Relaxed structures: GaAlSb2

In GaAlSb2, every Al atom was replaced by B or In. Each began in the structure of GaAlSb2, and the atoms and the lattice relaxed within its symmetry.

GaBSb2 (P3m1), relaxed in PBEsol (VASP):
{"group": "P3m1", "cell": {"a": 3.97, "c": 6.702}, "sites": [["B", "1a", 0, 0, 0.5012], ["Ga", "1c", "2/3", "1/3", 0.0071], ["Sb", "1a", 0, 0, 0.8433], ["Sb", "1c", "2/3", "1/3", 0.3983]]}
